Relaxed structures: Ca2MgPt4Si3

One point defect at a time was put into Ca2MgPt4Si3: Si vacancy (5-fold site); Si-on-Pt antisite (site 2 of 3). The perfect cell has 30 atoms. Its lattice was held, and the atoms relaxed.

Ca2MgPt4Si3 (P-4m2), relaxed in r2SCAN (VASP):
{"group": "P-4m2", "cell": {"a": 4.206, "c": 10.171}, "sites": [["Ca", "2g", 0, 0.5, 0.7463], ["Mg", "1a", 0, 0, 0], ["Pt", "1c", 0.5, 0.5, 0.5], ["Pt", "1d", 0, 0, 0.5], ["Pt", "2g", 0, 0.5, 0.142], ["Si", "1b", 0.5, 0.5, 0], ["Si", "2g", 0, 0.5, 0.3734]]}

Ca2MgPt4Si3 (P-4m2), relaxed in PBEsol (VASP):
{"group": "P-4m2", "cell": {"a": 4.172, "c": 10.192}, "sites": [["Ca", "2g", 0, 0.5, 0.7461], ["Mg", "1a", 0, 0, 0], ["Pt", "1c", 0.5, 0.5, 0.5], ["Pt", "1d", 0, 0, 0.5], ["Pt", "2g", 0, 0.5, 0.1426], ["Si", "1b", 0.5, 0.5, 0], ["Si", "2g", 0, 0.5, 0.3728]]}

Ca2MgPt4Si3 (P-4m2), relaxed in MS-B86bl (VASP):
{"group": "P-4m2", "cell": {"a": 4.221, "c": 10.172}, "sites": [["Ca", "2g", 0, 0.5, 0.7458], ["Mg", "1a", 0, 0, 0], ["Pt", "1c", 0.5, 0.5, 0.5], ["Pt", "1d", 0, 0, 0.5], ["Pt", "2g", 0, 0.5, 0.1425], ["Si", "1b", 0.5, 0.5, 0], ["Si", "2g", 0, 0.5, 0.3751]]}

A neutral Si vacancy (5-fold site) in Ca2MgPt4Si3 (P-4m2), 30-atom cell, relaxed in r2SCAN (VASP):
29
Lattice="4.2061 4.2061 0 -8.4122 4.2061 0 0 0 10.1715" pbc="T T T"
Si -2.164 2.117 0.013
Mg -0.014 4.33 0.044
Si -6.248 6.296 0.013
Mg -4.192 8.288 0.044
Pt -6.285 4.18 1.471
Pt -2.127 4.232 1.471
Pt 2.103 4.206 1.463
Ca -4.197 2.12 2.637
Ca 0 2.103 2.552
Ca -4.215 6.292 2.637
Si -6.328 4.226 3.834
Si -2.084 4.186 3.834
Si 2.103 4.206 3.811
Pt -2.076 2.085 5.047
Pt 2.076 2.122 5.047
Pt -0.014 0.017 5.053
Pt -4.206 4.206 5.082
Pt 0.014 4.189 5.053
Pt -2.103 6.309 5.076
Si -4.239 6.335 6.287
Si 0.033 6.283 6.287
Ca -2.008 4.113 7.541
Ca -6.404 4.299 7.541
Ca 2.103 4.206 7.575
Pt -4.23 2.118 8.634
Pt -4.182 6.294 8.634
Pt 0 2.103 9.072
Mg -4.206 4.206 10.137
Si -2.103 6.309 10.124

A neutral Si vacancy (5-fold site) in Ca2MgPt4Si3 (P-4m2), 30-atom cell, relaxed in PBEsol (VASP):
29
Lattice="4.1723 4.1723 0 -8.3446 4.1723 0 0 0 10.1922" pbc="T T T"
Si -2.12 2.092 0.008
Mg -0.003 4.256 0.033
Si -6.225 6.252 0.008
Mg -4.17 8.261 0.033
Pt -6.242 4.151 1.471
Pt -2.102 4.194 1.471
Pt 2.086 4.172 1.481
Ca -4.156 2.093 2.646
Ca 0 2.086 2.583
Ca -4.188 6.251 2.646
Si -6.277 4.191 3.829
Si -2.068 4.154 3.829
Si 2.086 4.172 3.827
Pt -0.011 0.036 5.085
Pt -2.046 2.073 5.083
Pt 2.046 2.1 5.083
Pt 0.011 4.137 5.085
Pt -4.172 4.172 5.087
Pt -2.086 6.258 5.082
Si 0.029 6.234 6.315
Si -4.201 6.283 6.315
Ca -2.011 4.108 7.559
Ca -6.333 4.237 7.559
Ca 2.086 4.172 7.571
Pt -4.176 2.093 8.663
Pt -4.168 6.251 8.663
Pt 0 2.086 8.967
Si -2.086 6.258 10.146
Mg -4.172 4.172 10.163

A neutral Si vacancy (5-fold site) in Ca2MgPt4Si3 (P-4m2), 30-atom cell, relaxed in MS-B86bl (VASP):
29
Lattice="4.221 4.221 0 -8.4419 4.221 0 0 0 10.1721" pbc="T T T"
Si -2.171 2.13 0.023
Mg -0.02 4.355 0.045
Si -6.271 6.312 0.023
Mg -4.201 8.308 0.045
Pt -6.302 4.185 1.479
Pt 2.11 4.221 1.458
Pt -2.14 4.257 1.479
Ca -4.206 2.126 2.646
Ca 0 2.11 2.551
Ca -4.236 6.316 2.646
Si 2.11 4.221 3.816
Si -6.352 4.242 3.852
Si -2.09 4.2 3.852
Pt -2.072 2.086 5.044
Pt 2.072 2.135 5.044
Pt -0.018 0.026 5.054
Pt -4.221 4.221 5.084
Pt 0.018 4.194 5.054
Pt -2.11 6.331 5.074
Si 0.037 6.302 6.262
Si -4.258 6.361 6.262
Ca -2.022 4.131 7.531
Ca -6.42 4.311 7.531
Ca 2.11 4.221 7.578
Pt -4.245 2.127 8.62
Pt -4.197 6.314 8.62
Pt 0 2.11 9.095
Mg -4.221 4.221 10.133
Si -2.11 6.331 10.122

A neutral Si-on-Pt antisite (site 2 of 3) in Ca2MgPt4Si3 (P-4m2), 30-atom cell, relaxed in r2SCAN (VASP):
{"group": "C222", "cell": {"a": 5.948, "b": 17.845, "c": 10.171}, "sites": [["Ca", "4k", 0.25, 0.25, 0.7434], ["Ca", "8l", 0.2493, 0.0824, 0.2539], ["Mg", "2a", 0, 0, 0], ["Mg", "4g", 0, 0.3314, 0], ["Pt", "2c", 0, 0.5, 0.5], ["Pt", "4h", 0, 0.1657, 0.5], ["Pt", "4h", 0, 0.3352, 0.5], ["Pt", "4k", 0.25, 0.25, 0.1447], ["Pt", "8l", 0.2491, 0.0841, 0.862], ["Si", "2b", 0, 0.5, 0], ["Si", "2d", 0, 0, 0.5], ["Si", "4g", 0, 0.1672, 0], ["Si", "4k", 0.25, 0.25, 0.3764], ["Si", "8l", 0.2485, 0.417, 0.6304]]}

A neutral Si-on-Pt antisite (site 2 of 3) in Ca2MgPt4Si3 (P-4m2), 30-atom cell, relaxed in PBEsol (VASP):
{"group": "C222", "cell": {"a": 5.901, "b": 17.702, "c": 10.192}, "sites": [["Ca", "4k", 0.25, 0.25, 0.7434], ["Ca", "8l", 0.2489, 0.0824, 0.2544], ["Mg", "2a", 0, 0, 0], ["Mg", "4g", 0, 0.3314, 0], ["Pt", "2c", 0, 0.5, 0.5], ["Pt", "4h", 0, 0.1657, 0.5], ["Pt", "4h", 0, 0.335, 0.5], ["Pt", "4k", 0.25, 0.25, 0.1453], ["Pt", "8l", 0.2496, 0.0841, 0.8611], ["Si", "2b", 0, 0.5, 0], ["Si", "2d", 0, 0, 0.5], ["Si", "4g", 0, 0.1672, 0], ["Si", "4k", 0.25, 0.25, 0.3758], ["Si", "8l", 0.2478, 0.4167, 0.6309]]}

A neutral Si-on-Pt antisite (site 2 of 3) in Ca2MgPt4Si3 (P-4m2), 30-atom cell, relaxed in MS-B86bl (VASP):
{"group": "C222", "cell": {"a": 5.969, "b": 17.908, "c": 10.172}, "sites": [["Ca", "4k", 0.25, 0.25, 0.742], ["Ca", "8l", 0.2499, 0.0826, 0.2538], ["Mg", "2a", 0, 0, 0], ["Mg", "4g", 0, 0.3312, 0], ["Pt", "2c", 0, 0.5, 0.5], ["Pt", "4h", 0, 0.1664, 0.5], ["Pt", "4h", 0, 0.3359, 0.5], ["Pt", "4k", 0.25, 0.25, 0.1454], ["Pt", "8l", 0.2492, 0.0842, 0.8617], ["Si", "2b", 0, 0.5, 0], ["Si", "2d", 0, 0, 0.5], ["Si", "4g", 0, 0.1673, 0], ["Si", "4k", 0.25, 0.25, 0.3782], ["Si", "8l", 0.2496, 0.417, 0.629]]}
